Relaxed structures: Hf4SnC2As

One point defect at a time was put into Hf4SnC2As: C vacancy; Hf vacancy (site 1 of 2). The perfect cell has 32 atoms. Its lattice was held, and the atoms relaxed.

Hf4SnC2As (P-6m2), relaxed in PBEsol (GPAW):
{"group": "P-6m2", "cell": {"a": 3.354, "c": 13.382}, "sites": [["As", "1d", "1/3", "2/3", 0.5], ["C", "2i", "2/3", "1/3", 0.2661], ["Hf", "2g", 0, 0, 0.3585], ["Hf", "2h", "1/3", "2/3", 0.1761], ["Sn", "1a", 0, 0, 0]]}

A neutral C vacancy in Hf4SnC2As (P-6m2), 32-atom cell, relaxed in r2SCAN (VASP):
{"group": "P3m1", "cell": {"a": 6.762, "c": 13.359}, "sites": [["As", "1b", "1/3", "2/3", 0.4983], ["As", "3d", 0.3306, 0.1653, 0.4998], ["C", "1a", 0, 0, 0.7333], ["C", "3d", 0.0002, 0.5001, 0.2679], ["C", "3d", 0.5001, 0.0001, 0.7326], ["Hf", "1b", "1/3", "2/3", 0.1774], ["Hf", "1b", "1/3", "2/3", 0.8223], ["Hf", "1c", "2/3", "1/3", 0.3604], ["Hf", "1c", "2/3", "1/3", 0.6398], ["Hf", "3d", 0.1661, 0.3321, 0.6405], ["Hf", "3d", 0.1723, 0.3447, 0.3613], ["Hf", "3d", 0.3339, 0.167, 0.8229], ["Hf", "3d", 0.345, 0.1725, 0.1758], ["Sn", "1c", "2/3", "1/3", 0.9985], ["Sn", "3d", 0.1671, 0.3342, 0.0003]]}

A neutral C vacancy in Hf4SnC2As (P-6m2), 32-atom cell, relaxed in PBEsol (GPAW):
{"group": "P3m1", "cell": {"a": 6.707, "c": 13.382}, "sites": [["As", "1c", "2/3", "1/3", 0.4986], ["As", "3d", 0.168, 0.336, 0.4997], ["C", "1b", "1/3", "2/3", 0.7345], ["C", "3d", 0.3332, 0.1666, 0.7339], ["C", "3d", 0.3335, 0.1668, 0.2663], ["Hf", "1a", 0, 0, 0.3582], ["Hf", "1a", 0, 0, 0.6419], ["Hf", "1c", "2/3", "1/3", 0.1759], ["Hf", "1c", "2/3", "1/3", 0.8236], ["Hf", "3d", 0.0005, 0.5002, 0.6418], ["Hf", "3d", 0.1618, 0.3236, 0.1747], ["Hf", "3d", 0.1665, 0.3331, 0.8242], ["Hf", "3d", 0.5052, 0.0104, 0.3597], ["Sn", "1a", 0, 0, 0.9989], ["Sn", "3d", 0.5003, 0.0005, 0.0003]]}

A neutral Hf vacancy (site 1 of 2) in Hf4SnC2As (P-6m2), 32-atom cell, relaxed in r2SCAN (VASP):
{"group": "P3m1", "cell": {"a": 6.762, "c": 13.359}, "sites": [["As", "1a", 0, 0, 0.4988], ["As", "3d", 0.0119, 0.5059, 0.4991], ["C", "1c", "2/3", "1/3", 0.2689], ["C", "1c", "2/3", "1/3", 0.7348], ["C", "3d", 0.1579, 0.3157, 0.2603], ["C", "3d", 0.1658, 0.3315, 0.7345], ["Hf", "1a", 0, 0, 0.1716], ["Hf", "1a", 0, 0, 0.825], ["Hf", "1b", "1/3", "2/3", 0.6433], ["Hf", "3d", 0.0105, 0.5052, 0.1822], ["Hf", "3d", 0.3298, 0.1649, 0.3579], ["Hf", "3d", 0.335, 0.1675, 0.6406], ["Hf", "3d", 0.5003, 0.0006, 0.824], ["Sn", "1b", "1/3", "2/3", 0.0015], ["Sn", "3d", 0.3399, 0.17, 0.0006]]}

A neutral Hf vacancy (site 1 of 2) in Hf4SnC2As (P-6m2), 32-atom cell, relaxed in PBEsol (GPAW):
{"group": "P3m1", "cell": {"a": 6.707, "c": 13.382}, "sites": [["As", "1a", 0, 0, 0.4984], ["As", "3d", 0.0164, 0.5082, 0.4981], ["C", "1c", "2/3", "1/3", 0.2675], ["C", "1c", "2/3", "1/3", 0.7355], ["C", "3d", 0.1589, 0.3178, 0.2603], ["C", "3d", 0.1656, 0.3312, 0.7354], ["Hf", "1a", 0, 0, 0.1707], ["Hf", "1a", 0, 0, 0.8262], ["Hf", "1b", "1/3", "2/3", 0.6455], ["Hf", "3d", 0.0096, 0.5048, 0.1805], ["Hf", "3d", 0.3301, 0.1651, 0.3562], ["Hf", "3d", 0.3352, 0.1676, 0.6422], ["Hf", "3d", 0.5004, 0.0007, 0.8251], ["Sn", "1b", "1/3", "2/3", 0.0015], ["Sn", "3d", 0.3389, 0.1694, 0.0009]]}
